Computed properties of MgZn6Se7 (R3m)

The starting structure is that of ZnSe (F-43m), with 1/7 of the Zn replaced by Mg in one ordered arrangement.

How was it computed?
We optimised the atoms and lattice with plane-wave PBE in VASP, keeping the symmetry. For comparison we relaxed it with the machine-learned potential PET-MAD-S 1.6+D3(BJ).

Computing times, on virtual CPUs of a shared server
Method | k-points | One run
PBE (VASP) | 7×7×7 | 3.9 min on 8 CPUs
PET-MAD-S 1.6+D3(BJ) | n/a | under 1 s on 1 CPU
One run is the wall time to compute the 14-atom cell from scratch, at fixed geometry with those k-points, plus any analysis of its bands, orbitals and charges, which differs between methods.

Where are the atoms?
The crystal is trigonal (R3m). Its primitive cell in fractional coordinates:
a, b, c = 4.08, 4.08, 23.479 Å; α, β, γ = 90°, 94.98°, 120°
Mg 0.7144 0.8572 0.5716
Zn 0.0005 0.0003 0.0008
Zn 0.573 0.2865 0.8595
Zn 0.1456 0.5728 0.7184
Zn 0.2831 0.1416 0.4247
Zn 0.8556 0.4278 0.2834
Zn 0.4281 0.714 0.1421
Se 0.6439 0.322 0.9659
Se 0.2164 0.6082 0.8246
Se 0.7886 0.8943 0.6829
Se 0.3539 0.177 0.5309
Se 0.9265 0.4632 0.3897
Se 0.499 0.7495 0.2485
Se 0.0714 0.0357 0.1072

What is known of its stability?
At 0 K, PET-MAD-S 1.6+D3(BJ) finds no imaginary vibration in a supercell of 56 atoms.

What does the calculation predict?
Property | PBE | PET-MAD-S 1.6+D3(BJ)
Band gap (eV) | 1.23 | n/a
Formation energy (eV/atom) | −0.780 | −0.939
Volume per atom (Å³) | 24.05 | 22.80
Bulk modulus (GPa) | n/a | 61
Harmonic-mean electron mass (m_e) | 0.101 | n/a
Harmonic-mean hole mass (m_e) | 0.27 | n/a

In PBE the gap is direct; the valence edge is mainly Se p; the conduction edge is mainly Zn s and Se s. Local-orbital PBE in the program CP2K has no result, as its relaxation didn't settle in 14 steps.